Relaxed structures: HfSn3S6Se2

Biaxial strain was applied to HfSn3S6Se2 in the (10-10) plane. Positive strain is tensile. Indices refer to the conventional cell of the ordered crystal (P3m1). The atoms and the rest of the lattice relaxed, so that the only stress is the imposed one.

HfSn3S6Se2 (P3m1), relaxed in rev-vdW-DF2 (VASP):
{"group": "P3m1", "cell": {"a": 3.709, "c": 23.877}, "sites": [["Hf", "1a", 0, 0, 0.5634], ["S", "1a", 0, 0, 0.379], ["S", "1a", 0, 0, 0.8693], ["S", "1b", "1/3", "2/3", 0.2553], ["S", "1b", "1/3", "2/3", 0.5044], ["S", "1b", "1/3", "2/3", 0.7455], ["S", "1c", "2/3", "1/3", 0.6224], ["Se", "1b", "1/3", "2/3", 0.993], ["Se", "1c", "2/3", "1/3", 0.1309], ["Sn", "1a", 0, 0, 0.062], ["Sn", "1c", "2/3", "1/3", 0.3173], ["Sn", "1c", "2/3", "1/3", 0.8074]]}

HfSn3S6Se2 (P3m1), -3% biaxial strain in the (10-10) plane, relaxed in HSE06+D3 (VASP):
{"group": "Cm", "cell": {"a": 6.432, "b": 3.571, "c": 23.987, "beta": 90.21}, "sites": [["Hf", "2a", 0.4958, 0.5, 0.4369], ["S", "2a", 0.0023, 0, 0.6226], ["S", "2a", 0.0042, 0, 0.1319], ["S", "2a", 0.1641, 0.5, 0.3779], ["S", "2a", 0.3273, 0, 0.496], ["S", "2a", 0.3377, 0, 0.7434], ["S", "2a", 0.3396, 0, 0.2527], ["Se", "2a", 0.1642, 0.5, 0.8705], ["Se", "2a", 0.3271, 0, 0.005], ["Sn", "2a", 0.17, 0.5, 0.6829], ["Sn", "2a", 0.1718, 0.5, 0.1923], ["Sn", "2a", 0.4957, 0.5, 0.9377]]}

HfSn3S6Se2 (P3m1), -3% biaxial strain in the (10-10) plane, relaxed in rev-vdW-DF2 (VASP):
{"group": "Cm", "cell": {"a": 6.498, "b": 3.598, "c": 23.16, "beta": 90.19}, "sites": [["Hf", "2a", 0.4955, 0.5, 0.4367], ["S", "2a", 0.0035, 0, 0.1282], ["S", "2a", 0.0041, 0, 0.6189], ["S", "2a", 0.1642, 0.5, 0.3755], ["S", "2a", 0.3265, 0, 0.4979], ["S", "2a", 0.3406, 0, 0.2563], ["S", "2a", 0.3411, 0, 0.747], ["Se", "2a", 0.1631, 0.5, 0.8668], ["Se", "2a", 0.3235, 0, 0.0096], ["Sn", "2a", 0.172, 0.5, 0.1923], ["Sn", "2a", 0.1726, 0.5, 0.6827], ["Sn", "2a", 0.4933, 0.5, 0.9381]]}

HfSn3S6Se2 (P3m1), -3% biaxial strain in the (10-10) plane, relaxed in r2SCAN+D3(BJ) (VASP):
{"group": "Cm", "cell": {"a": 6.458, "b": 3.58, "c": 23.373, "beta": 90.15}, "sites": [["Hf", "2a", 0.4957, 0.5, 0.4367], ["S", "2a", 0.0033, 0, 0.6202], ["S", "2a", 0.0038, 0, 0.1305], ["S", "2a", 0.1644, 0.5, 0.3764], ["S", "2a", 0.3269, 0, 0.4971], ["S", "2a", 0.339, 0, 0.7449], ["S", "2a", 0.3395, 0, 0.2552], ["Se", "2a", 0.1639, 0.5, 0.8686], ["Se", "2a", 0.3259, 0, 0.0073], ["Sn", "2a", 0.1712, 0.5, 0.6824], ["Sn", "2a", 0.1716, 0.5, 0.1929], ["Sn", "2a", 0.4949, 0.5, 0.9379]]}

HfSn3S6Se2 (P3m1), -1.5% biaxial strain in the (10-10) plane, relaxed in HSE06+D3 (VASP):
{"group": "Cm", "cell": {"a": 6.403, "b": 3.626, "c": 24.358, "beta": 90.1}, "sites": [["Hf", "2a", 0.4994, 0.5, 0.4367], ["S", "2a", 0.0014, 0, 0.1331], ["S", "2a", 0.1668, 0.5, 0.3788], ["S", "2a", 0.3318, 0, 0.4947], ["S", "2a", 0.3341, 0, 0.7423], ["S", "2a", 0.3355, 0, 0.2517], ["S", "2a", 0.4999, 0.5, 0.6238], ["Se", "2a", 0.166, 0.5, 0.8717], ["Se", "2a", 0.3311, 0, 0.0039], ["Sn", "2a", 0.167, 0.5, 0.683], ["Sn", "2a", 0.1684, 0.5, 0.1924], ["Sn", "2a", 0.4986, 0.5, 0.9378]]}

HfSn3S6Se2 (P3m1), -1.5% biaxial strain in the (10-10) plane, relaxed in rev-vdW-DF2 (VASP):
{"group": "Cm", "cell": {"a": 6.459, "b": 3.654, "c": 23.518, "beta": 90.1}, "sites": [["Hf", "2a", 0.4979, 0.5, 0.4366], ["S", "2a", 0.0015, 0, 0.62], ["S", "2a", 0.0019, 0, 0.1294], ["S", "2a", 0.1655, 0.5, 0.3765], ["S", "2a", 0.3301, 0, 0.4967], ["S", "2a", 0.3363, 0, 0.7459], ["S", "2a", 0.3368, 0, 0.2554], ["Se", "2a", 0.1652, 0.5, 0.868], ["Se", "2a", 0.3294, 0, 0.0083], ["Sn", "2a", 0.1688, 0.5, 0.6827], ["Sn", "2a", 0.1693, 0.5, 0.1924], ["Sn", "2a", 0.4973, 0.5, 0.9381]]}

HfSn3S6Se2 (P3m1), -1.5% biaxial strain in the (10-10) plane, relaxed in r2SCAN+D3(BJ) (VASP):
{"group": "Cm", "cell": {"a": 6.424, "b": 3.635, "c": 23.734, "beta": 90.08}, "sites": [["Hf", "2a", 0.4981, 0.5, 0.4366], ["S", "2a", 0.0014, 0, 0.6213], ["S", "2a", 0.002, 0, 0.1316], ["S", "2a", 0.1656, 0.5, 0.3774], ["S", "2a", 0.3303, 0, 0.4959], ["S", "2a", 0.3358, 0, 0.7439], ["S", "2a", 0.3363, 0, 0.2542], ["Se", "2a", 0.1652, 0.5, 0.8697], ["Se", "2a", 0.3299, 0, 0.0061], ["Sn", "2a", 0.1686, 0.5, 0.6825], ["Sn", "2a", 0.1691, 0.5, 0.1929], ["Sn", "2a", 0.4976, 0.5, 0.9379]]}

HfSn3S6Se2 (P3m1), +1.5% biaxial strain in the (10-10) plane, relaxed in HSE06+D3 (VASP):
{"group": "Cm", "cell": {"a": 6.349, "b": 3.736, "c": 25.1, "beta": 90.11}, "sites": [["Hf", "2a", 0.4978, 0.5, 0.4368], ["S", "2a", 0.0015, 0, 0.1357], ["S", "2a", 0.0044, 0, 0.6256], ["S", "2a", 0.1637, 0.5, 0.4924], ["S", "2a", 0.1685, 0.5, 0.2498], ["S", "2a", 0.1714, 0.5, 0.7398], ["S", "2a", 0.3319, 0, 0.3812], ["Se", "2a", 0.1621, 0.5, 0.0015], ["Se", "2a", 0.3299, 0, 0.8739], ["Sn", "2a", 0.335, 0, 0.1928], ["Sn", "2a", 0.3379, 0, 0.6827], ["Sn", "2a", 0.496, 0.5, 0.9377]]}

HfSn3S6Se2 (P3m1), +1.5% biaxial strain in the (10-10) plane, relaxed in rev-vdW-DF2 (VASP):
{"group": "Cm", "cell": {"a": 6.393, "b": 3.765, "c": 24.235, "beta": 90.1}, "sites": [["Hf", "2a", 0.0025, 0, 0.5635], ["S", "2a", 0.1682, 0.5, 0.6213], ["S", "2a", 0.3301, 0, 0.2564], ["S", "2a", 0.3302, 0, 0.7464], ["S", "2a", 0.3368, 0, 0.5056], ["S", "2a", 0.4978, 0.5, 0.378], ["S", "2a", 0.498, 0.5, 0.868], ["Se", "2a", 0.1684, 0.5, 0.13], ["Se", "2a", 0.3371, 0, 0.9943], ["Sn", "2a", 0.0028, 0, 0.0622], ["Sn", "2a", 0.164, 0.5, 0.3173], ["Sn", "2a", 0.1641, 0.5, 0.8072]]}

HfSn3S6Se2 (P3m1), +1.5% biaxial strain in the (10-10) plane, relaxed in r2SCAN+D3(BJ) (VASP):
{"group": "Cm", "cell": {"a": 6.361, "b": 3.746, "c": 24.457, "beta": 90.09}, "sites": [["Hf", "2a", 0.4977, 0.5, 0.4366], ["S", "2a", 0.0019, 0, 0.1341], ["S", "2a", 0.0029, 0, 0.6233], ["S", "2a", 0.1635, 0.5, 0.4936], ["S", "2a", 0.1692, 0.5, 0.2524], ["S", "2a", 0.1702, 0.5, 0.7416], ["S", "2a", 0.3319, 0, 0.3796], ["Se", "2a", 0.1628, 0.5, 0.0037], ["Se", "2a", 0.331, 0, 0.8718], ["Sn", "2a", 0.3356, 0, 0.1932], ["Sn", "2a", 0.3365, 0, 0.6824], ["Sn", "2a", 0.4969, 0.5, 0.9378]]}

HfSn3S6Se2 (P3m1), +3% biaxial strain in the (10-10) plane, relaxed in HSE06+D3 (VASP):
{"group": "Cm", "cell": {"a": 6.322, "b": 3.792, "c": 25.471, "beta": 90.32}, "sites": [["Hf", "2a", 0.0057, 0, 0.563], ["S", "2a", 0.1709, 0.5, 0.6175], ["S", "2a", 0.3262, 0, 0.7511], ["S", "2a", 0.3293, 0, 0.2611], ["S", "2a", 0.3399, 0, 0.5085], ["S", "2a", 0.4942, 0.5, 0.8631], ["S", "2a", 0.4973, 0.5, 0.3732], ["Se", "2a", 0.1707, 0.5, 0.1254], ["Se", "2a", 0.3379, 0, 0.0002], ["Sn", "2a", 0.0043, 0, 0.0628], ["Sn", "2a", 0.1602, 0.5, 0.8071], ["Sn", "2a", 0.1633, 0.5, 0.3172]]}

HfSn3S6Se2 (P3m1), +3% biaxial strain in the (10-10) plane, relaxed in rev-vdW-DF2 (VASP):
{"group": "Cm", "cell": {"a": 6.363, "b": 3.821, "c": 24.593, "beta": 90.19}, "sites": [["Hf", "2a", 0.4943, 0.5, 0.4364], ["S", "2a", 0.0042, 0, 0.1333], ["S", "2a", 0.0049, 0, 0.6231], ["S", "2a", 0.159, 0.5, 0.4932], ["S", "2a", 0.1726, 0.5, 0.2528], ["S", "2a", 0.1732, 0.5, 0.7426], ["S", "2a", 0.3295, 0, 0.3797], ["Se", "2a", 0.1597, 0.5, 0.0044], ["Se", "2a", 0.3301, 0, 0.871], ["Sn", "2a", 0.3384, 0, 0.1931], ["Sn", "2a", 0.3391, 0, 0.6827], ["Sn", "2a", 0.4949, 0.5, 0.9377]]}

HfSn3S6Se2 (P3m1), +3% biaxial strain in the (10-10) plane, relaxed in r2SCAN+D3(BJ) (VASP):
{"group": "Cm", "cell": {"a": 6.333, "b": 3.801, "c": 24.819, "beta": 90.16}, "sites": [["Hf", "2a", 0.4946, 0.5, 0.4363], ["S", "2a", 0.0046, 0, 0.6243], ["S", "2a", 0.005, 0, 0.1352], ["S", "2a", 0.1594, 0.5, 0.4922], ["S", "2a", 0.172, 0.5, 0.7406], ["S", "2a", 0.1725, 0.5, 0.2515], ["S", "2a", 0.3297, 0, 0.3804], ["Se", "2a", 0.1604, 0.5, 0.0028], ["Se", "2a", 0.3297, 0, 0.8731], ["Sn", "2a", 0.3383, 0, 0.6824], ["Sn", "2a", 0.3387, 0, 0.1933], ["Sn", "2a", 0.495, 0.5, 0.9379]]}

HfSn3S6Se2 (P3m1), +3% biaxial strain in the (10-10) plane, other dimensions held, relaxed in HSE06+D3 (VASP):
{"group": "Cm", "cell": {"a": 6.376, "b": 3.792, "c": 25.471, "beta": 90.0}, "sites": [["Hf", "2a", 0.4959, 0.5, 0.5632], ["S", "2a", 0.0034, 0, 0.3732], ["S", "2a", 0.0058, 0, 0.8626], ["S", "2a", 0.1608, 0.5, 0.509], ["S", "2a", 0.1687, 0.5, 0.2616], ["S", "2a", 0.1712, 0.5, 0.751], ["S", "2a", 0.331, 0, 0.6174], ["Se", "2a", 0.1618, 0.5, 0.0001], ["Se", "2a", 0.3306, 0, 0.125], ["Sn", "2a", 0.3361, 0, 0.3174], ["Sn", "2a", 0.3385, 0, 0.8068], ["Sn", "2a", 0.4962, 0.5, 0.0626]]}

HfSn3S6Se2 (P3m1), +3% biaxial strain in the (10-10) plane, other dimensions held, relaxed in rev-vdW-DF2 (VASP):
{"group": "Cm", "cell": {"a": 6.425, "b": 3.821, "c": 24.593, "beta": 90.0}, "sites": [["Hf", "2a", 0.4959, 0.5, 0.5636], ["S", "2a", 0.0034, 0, 0.3768], ["S", "2a", 0.0034, 0, 0.8666], ["S", "2a", 0.1607, 0.5, 0.5073], ["S", "2a", 0.1699, 0.5, 0.7475], ["S", "2a", 0.1699, 0.5, 0.2577], ["S", "2a", 0.331, 0, 0.62], ["Se", "2a", 0.1625, 0.5, 0.9956], ["Se", "2a", 0.3326, 0, 0.1285], ["Sn", "2a", 0.3366, 0, 0.807], ["Sn", "2a", 0.3366, 0, 0.3173], ["Sn", "2a", 0.4976, 0.5, 0.0621]]}

HfSn3S6Se2 (P3m1), +3% biaxial strain in the (10-10) plane, other dimensions held, relaxed in r2SCAN+D3(BJ) (VASP):
{"group": "Cm", "cell": {"a": 6.392, "b": 3.801, "c": 24.819, "beta": 90.0}, "sites": [["Hf", "2a", 0.4961, 0.5, 0.5639], ["S", "2a", 0.0033, 0, 0.3757], ["S", "2a", 0.004, 0, 0.8645], ["S", "2a", 0.161, 0.5, 0.5082], ["S", "2a", 0.1693, 0.5, 0.2599], ["S", "2a", 0.17, 0.5, 0.7487], ["S", "2a", 0.3311, 0, 0.6194], ["Se", "2a", 0.1625, 0.5, 0.9972], ["Se", "2a", 0.3319, 0, 0.1264], ["Sn", "2a", 0.3363, 0, 0.3178], ["Sn", "2a", 0.337, 0, 0.8066], ["Sn", "2a", 0.4972, 0.5, 0.0618]]}
